Relaxed structures: HfWN

The amount of C in HfWN was varied, by putting it in place of one N atom (site 1 of 2) in cells of 27 and 18 atoms. In each cell the atoms and the lattice relaxed.

C substituting for N (site 1 of 2) in HfWN (P31m), 11.1% C, relaxed in LDA (VASP):
{"group": "R3", "cell": {"a": 9.089, "c": 14.795}, "sites": [["C", "3a", 0, 0, 0.1601], ["Hf", "9b", 0.2208, 0.4443, 0.5844], ["Hf", "9b", 0.2216, 0.7771, 0.9179], ["Hf", "9b", 0.222, 0.7777, 0.2514], ["N", "3a", 0, 0, 0.4949], ["N", "3a", 0, 0, 0.8284], ["N", "9b", 0.0002, 0.3331, 0.6745], ["N", "9b", 0.001, 0.6676, 0.495], ["W", "9b", 0.1093, 0.2228, 0.4167], ["W", "9b", 0.1095, 0.556, 0.7493], ["W", "9b", 0.1107, 0.5549, 0.4163]]}

C substituting for N (site 1 of 2) in HfWN (P31m), 16.7% C, relaxed in LDA (VASP):
18
Lattice="0 -4.5549 2.6298 0 4.5549 2.6298 -9.8379 0 0" pbc="T T T"
N -9.723 0 0
N -4.81 0 0
W -8.605 -1.506 0.87
W -8.605 1.506 0.87
W -3.702 1.515 0.889
Hf -6.13 -3.039 1.755
Hf -6.13 -0.001 1.75
Hf -1.21 0.001 1.756
Hf -1.21 3.034 1.753
N -7.451 -1.518 2.63
C -2.554 -1.518 2.63
N -7.45 1.518 2.63
N -2.532 1.518 2.63
W -8.605 0 3.52
W -3.702 0.012 3.503
W -3.702 3.028 3.497
Hf -6.13 -1.516 4.384
Hf -1.21 1.52 4.381

C substituting for N (site 1 of 2) in HfWN (P31m), 16.7% C, relaxed in r2SCAN (VASP):
18
Lattice="0 -4.6042 2.6582 0 4.6042 2.6582 -9.8859 0 0" pbc="T T T"
N -9.77 0 0
N -4.83 0 0
W -8.652 -1.524 0.879
W -8.652 1.523 0.88
W -3.727 1.538 0.902
Hf -6.157 -3.072 1.774
Hf -1.214 -3.065 1.771
Hf -6.157 -0.001 1.769
Hf -1.214 -0.001 1.776
N -7.481 -1.535 2.658
C -2.565 -1.535 2.658
N -7.48 1.535 2.658
N -2.539 1.535 2.658
W -3.727 0.012 3.534
W -3.727 3.054 3.539
W -8.652 0 3.557
Hf -6.157 -1.532 4.431
Hf -1.214 -1.538 4.427
